Crystal record: W4RuRhAl6 (P-3m1)

This crystal was built from Nb2IrAl3 (P63/mmc) by replacing 50% of the Ir by Rh in an ordered pattern, then replacing Nb by W, then replacing Ir by Ru.

We optimised the atoms and lattice with plane-wave r2SCAN in VASP, keeping the symmetry. For comparison we relaxed it with PBEsol (VASP) and the machine-learned potential PET-OMat-S.

Computing times, on virtual CPUs of a shared Intel Xeon server
Method | k-points | One run
r2SCAN (VASP) | 8×8×4 | not given
r2SCAN (GPAW) | 8×8×4 | 18 min on 8 CPUs
PBEsol (VASP) | 8×8×4 | not given
MVS (VASP) | 8×8×4 | not given
PET-OMat-S | n/a | under 1 s on 1 CPU
One run is the wall time to compute the 12-atom cell from scratch, at fixed geometry with those k-points, plus any analysis of its bands, orbitals and charges, which differs between methods.

The density of states is a broadened average over interpolated bands, and can be 20% or more from the value at the Fermi level itself.

data_W4RuRhAl6
_symmetry_space_group_name_H-M 'P-3m1'
_symmetry_Int_Tables_number 164
_cell_length_a 5.073
_cell_length_b 5.073
_cell_length_c 7.701
_cell_angle_alpha 90
_cell_angle_beta 90
_cell_angle_gamma 120
loop_
_atom_site_label
_atom_site_fract_x
_atom_site_fract_y
_atom_site_fract_z
Al1 0.342 0.171 0.2503
W1 0.3333 0.6667 0.0726
W2 0.3333 0.6667 0.4253
Rh1 0 0 0
Ru1 0 0 0.5

Property | r2SCAN | PBEsol | PET-OMat-S
Formation energy (eV/atom) | −0.329 | −0.268 | −0.254
Volume per atom (Å³) | 14.30 | 14.21 | 14.60
Bulk modulus (GPa) | n/a | n/a | 188
Density of states within 0.4 eV of E_F (states/eV per atom) | 0.43 | 0.47 | n/a

It has no band gap in r2SCAN.

At 0 K, PET-OMat-S finds no imaginary vibration in a supercell of 48 atoms.